Computed properties of CaTaNbO6 (F-43m)

The starting structure is that of CaTa2O6 (Fm-3m), with half of the Ta replaced by Nb in one ordered arrangement.

The geometry is from PBEsol (ABINIT, 42 Ha cutoff) under symmetry constraints. Single-point runs followed with rSCAN (VASP) and PBE (GPAW). Values from the machine-learned potential MACE-MPA-0+D3(BJ) follow a separate relaxation.

Computing times, on virtual CPUs of a shared server
Method | k-points | One run
PBEsol (ABINIT) | 6×6×6 | 3.2 min on 6 CPUs
PBE (GPAW) | 6×6×6 | not given
rSCAN (VASP) | 6×6×6 | not given
MACE-MPA-0+D3(BJ) | n/a | under 1 s on 1 CPU
One run is the wall time to compute the 9-atom cell from scratch, at fixed geometry with those k-points, plus any analysis of its bands, orbitals and charges, which differs between methods.

A machine-learned potential finds that this structure, once disturbed, distorts and gains at least 48 meV per atom.

Property | Method and value
Band gap (eV) | rSCAN gives 2.24, PBE gives 1.84
Volume per atom (Å³) | PBEsol gives 13.42, MACE-MPA-0+D3(BJ) gives 13.85

At 0 K, MACE-MPA-0+D3(BJ) finds it unstable, with imaginary vibration at the zone centre (down to 179i cm⁻¹).

The crystal is cubic (F-43m). Its primitive cell in JSON:
{"lattice_angstrom": [[0.0, 3.9232, 3.9232], [3.9232, 0.0, 3.9232], [3.9232, 3.9232, 0.0]], "species": ["O", "O", "O", "O", "O", "O", "Ca", "Nb", "Ta"], "fractional": [[0.5001, 0.9999, 0.5001], [0.9999, 0.5001, 0.5001], [0.9999, 0.5001, 0.9999], [0.9999, 0.9999, 0.5001], [0.5001, 0.9999, 0.9999], [0.5001, 0.5001, 0.9999], [0.5, 0.5, 0.5], [0.25, 0.25, 0.25], [0.75, 0.75, 0.75]]}